Orthorhombic CoCu4Sn7 from first principles

CoCu4Sn7 was built from CoCu4Al7 (Cmm2; itself made from Al2Cu by substitution) by replacing Al by Sn.

VASP relaxed the cell in r2SCAN, with PBE PAW potentials (Co, Cu, Sn_d), a 500 eV cutoff, Gaussian smearing of 0.1 eV. A copy was also relaxed with PBEsol (GPAW) and the machine-learned potential MACE-MPA-0.

Computing times, on virtual CPUs of a shared Intel Xeon server
Method | k-points | One run
r2SCAN (VASP) | 8×8×4 | not given
r2SCAN (GPAW) | 8×8×4 | 11 min on 8 CPUs
PBEsol (GPAW) | 8×8×4 | 3.4 min on 8 CPUs
MACE-MPA-0 | n/a | under 1 s on 1 CPU
One run is the wall time to compute the 12-atom cell from scratch, at fixed geometry with those k-points, plus any analysis of its bands, orbitals and charges, which differs between methods.

An atom moved by 1.3 Å as the cell relaxed, so its bonds may not be those that it was built with. The properties listed below are for a state with no moment on Co. The density of states is a broadened average over interpolated bands, and can be 20% or more from the value at the Fermi level itself.

data_CoCu4Sn7
_symmetry_space_group_name_H-M 'Cmm2'
_symmetry_Int_Tables_number 35
_cell_length_a 5.262
_cell_length_b 9.585
_cell_length_c 9.344
_cell_angle_alpha 90
_cell_angle_beta 90
_cell_angle_gamma 90
loop_
_atom_site_label
_atom_site_fract_x
_atom_site_fract_y
_atom_site_fract_z
Sn1 0 0.3318 0.2593
Sn2 0 0 0.4451
Sn3 0 0 0.1052
Sn4 0 0.1625 0.7552
Sn5 0 0.5 0.9132
Co1 0 0.5 0.4607
Cu1 0.25 0.25 0.0117
Cu2 0.25 0.25 0.5118

At 0 K, MACE-MPA-0 finds no imaginary vibration in a supercell of 48 atoms. In r2SCAN it is unstable against its elements.

Method | Formation energy (eV/atom) | Volume per atom (Å³) | Bulk modulus (GPa) | Density of states within 0.4 eV of E_F (states/eV per atom)
r2SCAN | 0.220 | 19.64 | n/a | 0.48
PBEsol | 0.067 | 19.02 | n/a | 0.51
MACE-MPA-0 | 0.106 | 20.20 | 61 | n/a

It has no band gap in r2SCAN, and the states at the Fermi level are mainly Co d and Sn p.